Pb3Hg2S5 (R3m)

This crystal was modelled from Pb3Zn2S5 (Cm; itself made from PbS by substitution) by replacing Zn by Hg.

Method
We optimised the atoms and lattice with plane-wave r2SCAN+rVV10 in VASP, keeping the symmetry. We then ran the hybrid HSE06 (VASP) on the result. For comparison we relaxed it with rev-vdW-DF2 (VASP).

Computing times, on virtual CPUs of a shared AMD EPYC server
Method | k-points | One run
r2SCAN+rVV10 (VASP) | 6×6×6 | 5 min on 16 CPUs
rev-vdW-DF2 (VASP) | 6×6×6 | 2.5 min on 6 CPUs
TM (VASP) | 6×6×6 | 29 min on 6 CPUs
HSE06 (VASP) | 4×4×4 | 15 min on 16 CPUs
One run is the wall time to compute the 10-atom cell from scratch, at fixed geometry with those k-points, plus any analysis of its bands, orbitals and charges, which differs between methods.

Spin-orbit coupling is left out of the properties listed below, though the crystal holds Hg and Pb. The formation energy's elemental references include the S8 molecule.

Properties
Property | r2SCAN+rVV10 | HSE06 | rev-vdW-DF2
Band gap (eV) | 0.87 | 1.25 | 0.63
Formation energy (eV/atom) | −0.489 | n/a | −0.431
Volume per atom (Å³) | 26.53 | n/a | 26.89
Harmonic-mean electron mass (m_e) | 0.222 | n/a | n/a
Harmonic-mean hole mass (m_e) | 0.87 | n/a | n/a

In r2SCAN+rVV10 the valence edge is mainly S p; the conduction edge is mainly Hg s, Pb p and S s. LMBJ in the program VASP has no result, as it failed a test of convergence.

Structure
data_Pb3Hg2S5
_symmetry_space_group_name_H-M 'R3m'
_symmetry_Int_Tables_number 160
_cell_length_a 4.161
_cell_length_b 4.161
_cell_length_c 53.091
_cell_angle_alpha 90
_cell_angle_beta 90
_cell_angle_gamma 120
loop_
_atom_site_label
_atom_site_fract_x
_atom_site_fract_y
_atom_site_fract_z
S1 0 0 0.4957
S2 0 0 0.0954
S3 0 0 0.3626
S4 0 0 0.6287
S5 0 0 0.2285
Hg1 0 0 0.1425
Hg2 0 0 0.2756
Pb1 0 0 0.8684
Pb2 0 0 0.7354
Pb3 0 0 0.0012

Hg has 4 S at 2.50 to 2.62 Å; Pb has 6 S at 2.79 to 3.19 Å.